FeCo4Al5 (P4/mmm)

The starting structure is a calculated one from the Open Quantum Materials Database.

How was it computed?
We optimised the atoms and lattice with plane-wave PBEsol in our DFT code, keeping the symmetry. For comparison we relaxed it with the machine-learned potential SevenNet-0 and r2SCAN (our DFT code).

Computing times, on virtual CPUs of a shared AMD EPYC server
Method | k-points | One run
PBEsol (our DFT code) | 11×11×2 | 46 s on 1 CPU
r2SCAN (our DFT code) | 11×11×2 | 49 s on 1 CPU
TM (VASP) | 11×11×2 | not given
OFR2 (VASP) | 11×11×2 | not given
SevenNet-0 | n/a | under 1 s on 1 CPU
PBEsol+DMFT (w2dynamics) | 12×12×2 | not given
One run is the wall time to compute the 10-atom cell from scratch, at fixed geometry with those k-points, plus any analysis of its bands, orbitals and charges, which differs between methods. DMFT's k-points and times are for primitive cells, which can have fewer atoms, and one run covers its bands and all the iterations of its loop.

The density of states is a broadened average over interpolated bands, and can be 20% or more from the value at the Fermi level itself. Bulk FeCo4Al5 was computed with parallel spins. At its relaxed geometry under PBEsol, one antiparallel start ends within 15 meV per magnetic atom, so the true order is left open.

Where are the atoms?
data_FeCo4Al5
_symmetry_space_group_name_H-M 'P4/mmm'
_symmetry_Int_Tables_number 123
_cell_length_a 2.824
_cell_length_b 2.824
_cell_length_c 14.146
_cell_angle_alpha 90
_cell_angle_beta 90
_cell_angle_gamma 90
loop_
_atom_site_label
_atom_site_fract_x
_atom_site_fract_y
_atom_site_fract_z
Al1 0.5 0.5 0.5
Al2 0.5 0.5 0.0991
Al3 0.5 0.5 0.2999
Fe1 0 0 0
Co1 0 0 0.2015
Co2 0 0 0.4005

What is known of its stability?
At 0 K, PBEsol finds no imaginary vibration at the zone centre.

What does the calculation predict?
Property | PBEsol | SevenNet-0 | r2SCAN
Formation energy (eV/atom) | −0.572 | −0.596 | −0.467
Spin moment per atom (μB) | 0.03 | n/a | 0.02
Volume per atom (Å³) | 11.28 | 11.65 | 11.31
Bulk modulus (GPa) | 194 | 188 | n/a
Density of states at E_F (states/eV per atom) | 0.48 | n/a | 0.33

It has no band gap in PBEsol, and the states at the Fermi level are mainly Co d and Fe d. The force field EAM disagrees on the volume per atom, giving 13.11 Å³. The hybrid HSE06 in our DFT code has no result, as its electronic state failed the program's own checks. The hybrid HSE06 in the program VASP has no result, as it failed a test of convergence. Dynamical mean-field theory (PBEsol+DMFT in w2dynamics; U = 7.3 eV and J = 0.88 eV on Co d; U = 6.6 eV and J = 0.82 eV on Fe d) describes the paramagnet at 600 K. Such results depend on U and J. The paramagnet is a Fermi liquid. It has a mass enhancement of 1.5 and no large unscreened d moment.